CuAg3In2 (P2/m)

This crystal was derived from AuAg3In2 (Pm; itself made from Ag by substitution) by replacing Au by Cu.

Method
We optimised the atoms and lattice with plane-wave r2SCAN, keeping the symmetry. For comparison we relaxed it with the hybrid HSE06.

Computing times, on virtual CPUs of a shared AMD EPYC server
Method | k-points | One run
r2SCAN | 8×11×5 | 85 s on 1 CPU
r2SCAN+rVV10 | 8×11×5 | 46 s on 1 CPU
HSE06 | 7×9×4 | 86 s on 4 CPUs
One run is the wall time to compute the 6-atom cell from scratch, at fixed geometry with those k-points, plus any analysis of its bands, orbitals and charges, which differs between methods.

The cell's proportions changed by 49% as it relaxed. To within 0.02 Å, the relaxed crystal has the higher symmetry Cmmm. In a test of crystals so near a higher symmetry, about one in twenty had stopped over 1 meV per atom short of its minimum. The plasma energy is the unscreened one, from the bands' slopes on the Fermi surface, which was sampled on a fine grid of its own, and not on the k-mesh. It is not the plasmon's energy, which is shifted by transitions between bands. Among metals that have been measured, Drude fits to optical data mostly come within 10% of such values for simple and noble metals. They are up to about 40% lower for transition metals and their compounds, and lower still for strongly correlated ones. The mean over directions is a root mean square. The resistivity is only the part that phonons cause in a perfect, ordered crystal, by the Boltzmann equation with harmonic phonons and no thermal expansion. In tests, half of 74 compounds measured 1.1 to 2 times r2SCAN's value, or 1.2 to 2.1 times PBEsol's, in part from their defects. A quarter measured more, carbides often several times as much, and a few about a third less than was computed. The mean over directions is the inverse of the mean conductivity, and is near a polycrystal's value. HSE06 tends to make a metal's bands too wide and its moments too large, so a GGA is often nearer to measurement.

Properties
Property | Method and value
Formation energy (eV/atom) | r2SCAN gives 0.022, HSE06 gives −0.020
Volume per atom (Å³) | r2SCAN gives 17.93, HSE06 gives 18.33
Resistivity from phonons at 300 K (mean over directions), in μΩ cm | r2SCAN gives 8.1
Drude plasma energy (mean over directions), in eV | r2SCAN gives 8.22

It has no band gap in r2SCAN. It has none in HSE06 either.

Stability
At 0 K, r2SCAN finds no imaginary vibration in a supercell of 108 atoms, though the machine-learned potential SevenNet-l3i5 finds almost no stiffness against one strain. In r2SCAN it is unstable against its elements.

Structure
The crystal is monoclinic (P2/m). Its primitive cell in extended XYZ format, in Å:
6
Lattice="4.2829 0 -0.2483 0 3.9722 0 -1.7828 0 6.4253" pbc="T T T"
Ag 0.239 0 4.201
Ag 0.353 1.986 6.264
Ag 0.126 1.986 2.138
In 2.486 0 6.029
In 2.275 0 2.124
Cu 2.381 1.986 4.077